Crystal record: HgSnF6 (P4/mmm)

HgSnF6 was modelled from CdGeF6 (P4/mmm; itself made from AlF3 by substitution) by replacing Cd by Hg, then replacing Ge by Sn.

Method
We optimised the atoms and lattice with plane-wave r2SCAN+D3(BJ) in VASP, keeping the symmetry. For comparison we relaxed it with PBE+D3(BJ) (Quantum ESPRESSO).

Computing times, on virtual CPUs of a shared server
Method | k-points | One run
r2SCAN+D3(BJ) (VASP) | 10×10×5 | not given
PBE+D3(BJ) (Quantum ESPRESSO) | 10×10×5 | 97 s on 8 CPUs
One run is the wall time to compute the 8-atom cell from scratch, at fixed geometry with those k-points, plus any analysis of its bands, orbitals and charges, which differs between methods.

A machine-learned potential finds that this structure, once disturbed, distorts and gains at least 76 meV per atom. The density of states is a broadened average over interpolated bands, and can be 20% or more from the value at the Fermi level itself.

Structure
data_HgSnF6
_symmetry_space_group_name_H-M 'P4/mmm'
_symmetry_Int_Tables_number 123
_cell_length_a 4.22
_cell_length_b 4.22
_cell_length_c 9.038
_cell_angle_alpha 90
_cell_angle_beta 90
_cell_angle_gamma 90
loop_
_atom_site_label
_atom_site_fract_x
_atom_site_fract_y
_atom_site_fract_z
F1 0 0.5 0
F2 0 0 0.2886
F3 0 0.5 0.5
Sn1 0 0 0.5
Hg1 0 0 0

Properties
Method | Formation energy (eV/atom) | Volume per atom (Å³) | Density of states at E_F (states/eV per atom)
r2SCAN+D3(BJ) | −2.080 | 20.12 | 0.11
PBE+D3(BJ) | −1.905 | 20.88 | 0.11

It has no band gap in r2SCAN+D3(BJ), and the states at the Fermi level are mainly F p, Sn s and Hg d.